Relaxed structures: MgZn7O8

The amount of Cu in MgZn7O8 was varied, by putting it in place of one Zn atom (site 7 of 7) in cells of 32 and 16 atoms. In each cell the atoms and the lattice relaxed.

MgZn7O8 (Pm), relaxed in PBE (VASP):
{"group": "Pm", "cell": {"a": 7.766, "b": 3.293, "c": 7.766, "beta": 94.19}, "sites": [["Mg", "1b", 0.8361, 0.5, 0.6671], ["O", "1a", 0.3941, 0, 0.7263], ["O", "1a", 0.4759, 0, 0.1437], ["O", "1a", 0.8929, 0, 0.2272], ["O", "1a", 0.9739, 0, 0.6433], ["O", "1b", 0.1417, 0.5, 0.9748], ["O", "1b", 0.2267, 0.5, 0.3933], ["O", "1b", 0.6465, 0.5, 0.4792], ["O", "1b", 0.7273, 0.5, 0.8911], ["Zn", "1a", 0.0834, 0, 0.418], ["Zn", "1a", 0.1664, 0, 0.8309], ["Zn", "1a", 0.5841, 0, 0.9176], ["Zn", "1a", 0.6652, 0, 0.3345], ["Zn", "1b", 0.3317, 0.5, 0.1652], ["Zn", "1b", 0.418, 0.5, 0.5825], ["Zn", "1b", 0.9149, 0.5, 0.0838]]}

Cu substituting for Zn (site 7 of 7) in MgZn7O8 (Pm), 7.14% Cu, spin-polarized, relaxed in PBE (VASP):
32
Lattice="0 -6.5779 0 7.7583 0 0.013 -0.5383 3.2889 7.7485" pbc="T T T"
Zn 7.039 -4.935 0.665
Zn 7.039 -1.643 0.665
O 3.612 -3.289 1.119
O 3.602 0 1.093
Zn 2.488 -4.94 1.28
Zn 2.488 -1.638 1.28
O 6.806 -3.289 1.775
O 6.795 0 1.792
Zn 4.975 -3.289 2.595
Cu 4.986 0 2.607
O 1.548 -4.936 3.05
O 1.548 -1.642 3.05
Zn 0.424 -3.289 3.238
Zn 0.418 0 3.249
O 4.769 -4.922 3.723
O 4.769 -1.656 3.723
Zn 2.933 -1.64 4.509
Zn 2.933 1.64 4.509
O 7.219 -3.289 5.001
O 7.22 0 5.01
Mg 6.133 -1.644 5.178
Mg 6.133 1.644 5.178
O 2.669 -3.289 5.617
O 2.669 0 5.632
Zn 0.847 -3.289 6.442
Zn 0.842 0 6.451
O 5.165 -1.645 6.916
O 5.165 1.645 6.916
Zn 4.032 -3.289 7.108
Zn 4.037 0 7.115
O 0.566 -1.647 7.563
O 0.566 1.647 7.563

Cu substituting for Zn (site 7 of 7) in MgZn7O8 (Pm), 14.3% Cu, spin-polarized, relaxed in PBE (VASP):
16
Lattice="0 -3.2901 0 -7.7687 0 -0.0109 0.5412 0 -7.7139" pbc="T T T"
Zn -0.181 -1.645 -7.062
O -3.619 0 -6.614
Zn -4.731 -1.645 -6.453
O -0.418 0 -5.966
Cu -2.255 0 -5.083
O -5.682 -1.645 -4.688
Zn -6.812 0 -4.517
O -2.461 -1.645 -4.039
Zn -4.307 -1.645 -3.236
O 0.002 0 -2.75
Mg -1.076 -1.645 -2.578
O -4.546 0 -2.124
Zn -6.379 0 -1.31
O -2.058 -1.645 -0.854
Zn -3.179 0 -0.627
O -6.66 -1.645 -0.201
